Relaxed structures: Mg2Y3Sn

Biaxial strain was applied to Mg2Y3Sn in the (0001) plane. Positive strain is tensile. Indices refer to the conventional cell of the ordered crystal (P-3m1). On the cubic axes of the simpler crystal in which Mg and Sn aren't told apart, (0001) is of the type {111}. The atoms and the rest of the lattice relaxed, so that the only stress is the imposed one.

Mg2Y3Sn (P-3m1), -2.4% biaxial strain in the (0001) plane, relaxed in r2SCAN (VASP):
{"group": "P-3m1", "cell": {"a": 5.193, "c": 6.591}, "sites": [["Mg", "2d", "1/3", "2/3", 0.8574], ["Sn", "1b", 0, 0, 0.5], ["Y", "1a", 0, 0, 0], ["Y", "2d", "1/3", "2/3", 0.3395]]}

Mg2Y3Sn (P-3m1), -2.4% biaxial strain in the (0001) plane, relaxed in PBEsol (VASP):
{"group": "P-3m1", "cell": {"a": 5.131, "c": 6.509}, "sites": [["Mg", "2d", "1/3", "2/3", 0.8539], ["Sn", "1b", 0, 0, 0.5], ["Y", "1a", 0, 0, 0], ["Y", "2d", "1/3", "2/3", 0.3386]]}

Mg2Y3Sn (P-3m1), -1.2% biaxial strain in the (0001) plane, relaxed in r2SCAN (VASP):
{"group": "P-3m1", "cell": {"a": 5.256, "c": 6.563}, "sites": [["Mg", "2d", "1/3", "2/3", 0.8573], ["Sn", "1b", 0, 0, 0.5], ["Y", "1a", 0, 0, 0], ["Y", "2d", "1/3", "2/3", 0.3403]]}

Mg2Y3Sn (P-3m1), -1.2% biaxial strain in the (0001) plane, relaxed in PBEsol (VASP):
{"group": "P-3m1", "cell": {"a": 5.194, "c": 6.48}, "sites": [["Mg", "2d", "1/3", "2/3", 0.8541], ["Sn", "1b", 0, 0, 0.5], ["Y", "1a", 0, 0, 0], ["Y", "2d", "1/3", "2/3", 0.3394]]}

Mg2Y3Sn (P-3m1), +1.2% biaxial strain in the (0001) plane, relaxed in r2SCAN (VASP):
{"group": "P-3m1", "cell": {"a": 5.384, "c": 6.519}, "sites": [["Mg", "2d", "1/3", "2/3", 0.8571], ["Sn", "1b", 0, 0, 0.5], ["Y", "1a", 0, 0, 0], ["Y", "2d", "1/3", "2/3", 0.3419]]}

Mg2Y3Sn (P-3m1), +1.2% biaxial strain in the (0001) plane, relaxed in PBEsol (VASP):
{"group": "P-3m1", "cell": {"a": 5.32, "c": 6.434}, "sites": [["Mg", "2d", "1/3", "2/3", 0.8543], ["Sn", "1b", 0, 0, 0.5], ["Y", "1a", 0, 0, 0], ["Y", "2d", "1/3", "2/3", 0.341]]}

Mg2Y3Sn (P-3m1), +2.4% biaxial strain in the (0001) plane, relaxed in r2SCAN (VASP):
{"group": "P-3m1", "cell": {"a": 5.448, "c": 6.5}, "sites": [["Mg", "2d", "1/3", "2/3", 0.8569], ["Sn", "1b", 0, 0, 0.5], ["Y", "1a", 0, 0, 0], ["Y", "2d", "1/3", "2/3", 0.3425]]}

Mg2Y3Sn (P-3m1), +2.4% biaxial strain in the (0001) plane, relaxed in PBEsol (VASP):
{"group": "P-3m1", "cell": {"a": 5.383, "c": 6.415}, "sites": [["Mg", "2d", "1/3", "2/3", 0.8543], ["Sn", "1b", 0, 0, 0.5], ["Y", "1a", 0, 0, 0], ["Y", "2d", "1/3", "2/3", 0.3417]]}

Mg2Y3Sn (P-3m1), +2.4% biaxial strain in the (0001) plane, other dimensions held, relaxed in r2SCAN (VASP):
{"group": "P-3m1", "cell": {"a": 5.448, "c": 6.54}, "sites": [["Mg", "2d", "1/3", "2/3", 0.8576], ["Sn", "1b", 0, 0, 0.5], ["Y", "1a", 0, 0, 0], ["Y", "2d", "1/3", "2/3", 0.3427]]}

Mg2Y3Sn (P-3m1), +2.4% biaxial strain in the (0001) plane, other dimensions held, relaxed in PBEsol (VASP):
{"group": "P-3m1", "cell": {"a": 5.383, "c": 6.456}, "sites": [["Mg", "2d", "1/3", "2/3", 0.855], ["Sn", "1b", 0, 0, 0.5], ["Y", "1a", 0, 0, 0], ["Y", "2d", "1/3", "2/3", 0.342]]}
